Relaxed structures: Pb3S2Te

A uniaxial stress strained Pb3S2Te along [001]. Positive strain is tensile. The atoms and the rest of the lattice relaxed, so that the only stress is the imposed one.

Pb3S2Te (I4/mmm), -0.5% uniaxial strain along [001], relaxed in LDA (Quantum ESPRESSO):
{"group": "I4/mmm", "cell": {"a": 4.283, "c": 17.931}, "sites": [["Pb", "2a", 0, 0, 0], ["Pb", "4e", 0, 0, 0.3252], ["S", "4e", 0, 0, 0.1658], ["Te", "2b", 0, 0, 0.5]]}

Pb3S2Te (I4/mmm), -1% uniaxial strain along [001], relaxed in LDA (Quantum ESPRESSO):
{"group": "I4/mmm", "cell": {"a": 4.285, "c": 17.84}, "sites": [["Pb", "2a", 0, 0, 0], ["Pb", "4e", 0, 0, 0.3252], ["S", "4e", 0, 0, 0.1656], ["Te", "2b", 0, 0, 0.5]]}

Pb3S2Te (I4/mmm), -1.5% uniaxial strain along [001], relaxed in LDA (Quantum ESPRESSO):
{"group": "I4/mmm", "cell": {"a": 4.286, "c": 17.75}, "sites": [["Pb", "2a", 0, 0, 0], ["Pb", "4e", 0, 0, 0.3251], ["S", "4e", 0, 0, 0.1654], ["Te", "2b", 0, 0, 0.5]]}

Pb3S2Te (I4/mmm), -1.5% uniaxial strain along [001], other dimensions held, relaxed in LDA (Quantum ESPRESSO):
{"group": "I4/mmm", "cell": {"a": 4.282, "c": 17.75}, "sites": [["Pb", "2a", 0, 0, 0], ["Pb", "4e", 0, 0, 0.3251], ["S", "4e", 0, 0, 0.1654], ["Te", "2b", 0, 0, 0.5]]}
